Orthorhombic Y2Rh4GaB3C2 from first principles

Y2Rh4GaB3C2 was derived from YRh2B2C (I4/mmm) by replacing 25% of the B by Ga in an ordered pattern.

The DFT code relaxed the cell in r2SCAN, with the DFT code's soft PAW datasets, plane waves to 500 eV, Gaussian smearing of 0.1 eV. A copy was also relaxed with PBEsol and the machine-learned potential PET-MAD-S 1.6.

Computing times, on virtual CPUs of a shared AMD EPYC server
Method | k-points | One run
r2SCAN | 6×6×6 | 86 s on 1 CPU
PBEsol | 6×6×6 | 67 s on 1 CPU
PET-MAD-S 1.6 | n/a | under 1 s on 1 CPU
One run is the wall time to compute the 12-atom cell from scratch, at fixed geometry with those k-points, plus any analysis of its bands, orbitals and charges, which differs between methods.

A machine-learned potential finds that this structure, once disturbed, distorts and gains at least 44 meV per atom. The formation energy's elemental references include diamond-cubic C. The density of states is a broadened average over interpolated bands, and can be 20% or more from the value at the Fermi level itself.

Orthorhombic, Amm2 (No. 38), with a = 5.493 Å, b = 5.420 Å, c = 10.786 Å
Ga 2a (0, 0, 0.6414)
B 2b (1/2, 0, 0.1445), 2b (1/2, 0, 0.8651), 2a (0, 0, 0.3324)
C 2a (0, 0, 0.4695), 2b (1/2, 0, 0.0048)
Y 2a (0, 0, 0.9935), 2b (1/2, 0, 0.5122)
Rh 8f (0.264, 0.244, 0.2592)

Method | Formation energy (eV/atom) | Volume per atom (Å³) | Density of states within 0.4 eV of E_F (states/eV per atom)
r2SCAN | −0.551 | 13.38 | 0.36
PBEsol | −0.464 | 13.16 | 0.39
PET-MAD-S 1.6 | −0.549 | 13.39 | n/a

It has no band gap in r2SCAN.

At 0 K, r2SCAN finds it unstable, with imaginary vibration at the zone centre (down to 148i cm⁻¹).